Relaxed structures: Zn2LaBiO6

Shear strain was applied to Zn2LaBiO6 between [11-20] and [1-100]. The strain is the decrease of the right angle between them, in hundredths of a radian. Indices refer to the conventional cell of the ordered crystal (R-3). Only the atoms relaxed in the strained cells.

Zn2LaBiO6 (R-3), relaxed in HSE06 (VASP):
{"group": "R-3", "cell": {"a": 5.421, "c": 16.755}, "sites": [["Bi", "3b", 0, 0, 0.5], ["La", "3a", 0, 0, 0], ["O", "18f", 0.0002, 0.3493, 0.7661], ["Zn", "6c", 0, 0, 0.1954]]}

Zn2LaBiO6 (R-3), +1.8% shear strain between [11-20] and [1-100], relaxed in HSE06 (VASP):
{"group": "P-1", "cell": {"a": 5.379, "b": 5.422, "c": 6.391, "alpha": 65.18, "beta": 65.25, "gamma": 60.78}, "sites": [["Bi", "1h", 0.5, 0.5, 0.5], ["La", "1a", 0, 0, 0], ["O", "2i", 0.1143, 0.4164, 0.7023], ["O", "2i", 0.2321, 0.8836, 0.3001], ["O", "2i", 0.418, 0.7644, 0.703], ["Zn", "2i", 0.193, 0.1956, 0.4139]]}

Zn2LaBiO6 (R-3), +1.8% shear strain between [11-20] and [1-100], relaxed in PBEsol (VASP):
{"group": "P-1", "cell": {"a": 5.379, "b": 5.421, "c": 6.375, "alpha": 65.12, "beta": 65.19, "gamma": 60.78}, "sites": [["Bi", "1h", 0.5, 0.5, 0.5], ["La", "1a", 0, 0, 0], ["O", "2i", 0.1084, 0.4172, 0.7043], ["O", "2i", 0.2296, 0.8888, 0.2977], ["O", "2i", 0.4175, 0.7683, 0.7047], ["Zn", "2i", 0.1923, 0.1941, 0.4172]]}

Zn2LaBiO6 (R-3), +1.8% shear strain between [11-20] and [1-100], relaxed in r2SCAN (VASP):
{"group": "P-1", "cell": {"a": 5.388, "b": 5.43, "c": 6.406, "alpha": 65.2, "beta": 65.27, "gamma": 60.78}, "sites": [["Bi", "1h", 0.5, 0.5, 0.5], ["La", "1a", 0, 0, 0], ["O", "2i", 0.1101, 0.4184, 0.7031], ["O", "2i", 0.2304, 0.8874, 0.2996], ["O", "2i", 0.4195, 0.7665, 0.7034], ["Zn", "2i", 0.1928, 0.1953, 0.4145]]}

Zn2LaBiO6 (R-3), +3.6% shear strain between [11-20] and [1-100], relaxed in HSE06 (VASP):
{"group": "P-1", "cell": {"a": 5.337, "b": 5.423, "c": 6.379, "alpha": 65.4, "beta": 65.55, "gamma": 61.56}, "sites": [["Bi", "1h", 0.5, 0.5, 0.5], ["La", "1a", 0, 0, 0], ["O", "2i", 0.1132, 0.4167, 0.7033], ["O", "2i", 0.2311, 0.8822, 0.3015], ["O", "2i", 0.419, 0.763, 0.7037], ["Zn", "2i", 0.1909, 0.1958, 0.4133]]}

Zn2LaBiO6 (R-3), +3.6% shear strain between [11-20] and [1-100], relaxed in PBEsol (VASP):
{"group": "P-1", "cell": {"a": 5.337, "b": 5.422, "c": 6.363, "alpha": 65.34, "beta": 65.49, "gamma": 61.56}, "sites": [["Bi", "1h", 0.5, 0.5, 0.5], ["La", "1a", 0, 0, 0], ["O", "2i", 0.1072, 0.4175, 0.7053], ["O", "2i", 0.2285, 0.8873, 0.2994], ["O", "2i", 0.4184, 0.7669, 0.7058], ["Zn", "2i", 0.1903, 0.1944, 0.4167]]}

Zn2LaBiO6 (R-3), +3.6% shear strain between [11-20] and [1-100], relaxed in r2SCAN (VASP):
{"group": "P-1", "cell": {"a": 5.346, "b": 5.431, "c": 6.394, "alpha": 65.42, "beta": 65.57, "gamma": 61.56}, "sites": [["Bi", "1h", 0.5, 0.5, 0.5], ["La", "1a", 0, 0, 0], ["O", "2i", 0.1088, 0.4187, 0.7038], ["O", "2i", 0.2298, 0.8858, 0.3008], ["O", "2i", 0.4203, 0.7652, 0.7041], ["Zn", "2i", 0.1907, 0.1954, 0.4138]]}

Zn2LaBiO6 (R-3), +5.4% shear strain between [11-20] and [1-100], relaxed in HSE06 (VASP):
{"group": "P-1", "cell": {"a": 5.295, "b": 5.424, "c": 6.367, "alpha": 65.63, "beta": 65.86, "gamma": 62.34}, "sites": [["Bi", "1h", 0.5, 0.5, 0.5], ["La", "1a", 0, 0, 0], ["O", "2i", 0.1121, 0.4166, 0.7042], ["O", "2i", 0.2302, 0.881, 0.303], ["O", "2i", 0.4201, 0.7611, 0.7048], ["Zn", "2i", 0.1888, 0.1963, 0.4125]]}

Zn2LaBiO6 (R-3), +5.4% shear strain between [11-20] and [1-100], relaxed in PBEsol (VASP):
{"group": "P-1", "cell": {"a": 5.295, "b": 5.423, "c": 6.352, "alpha": 65.57, "beta": 65.8, "gamma": 62.34}, "sites": [["Bi", "1h", 0.5, 0.5, 0.5], ["La", "1a", 0, 0, 0], ["O", "2i", 0.1059, 0.4177, 0.7062], ["O", "2i", 0.2278, 0.8858, 0.3008], ["O", "2i", 0.4192, 0.7652, 0.7069], ["Zn", "2i", 0.1884, 0.1948, 0.4158]]}

Zn2LaBiO6 (R-3), +5.4% shear strain between [11-20] and [1-100], relaxed in r2SCAN (VASP):
{"group": "P-1", "cell": {"a": 5.304, "b": 5.432, "c": 6.382, "alpha": 65.65, "beta": 65.88, "gamma": 62.34}, "sites": [["Bi", "1h", 0.5, 0.5, 0.5], ["La", "1a", 0, 0, 0], ["O", "2i", 0.1075, 0.419, 0.7047], ["O", "2i", 0.2292, 0.8845, 0.3022], ["O", "2i", 0.4211, 0.7637, 0.7051], ["Zn", "2i", 0.1889, 0.1957, 0.413]]}
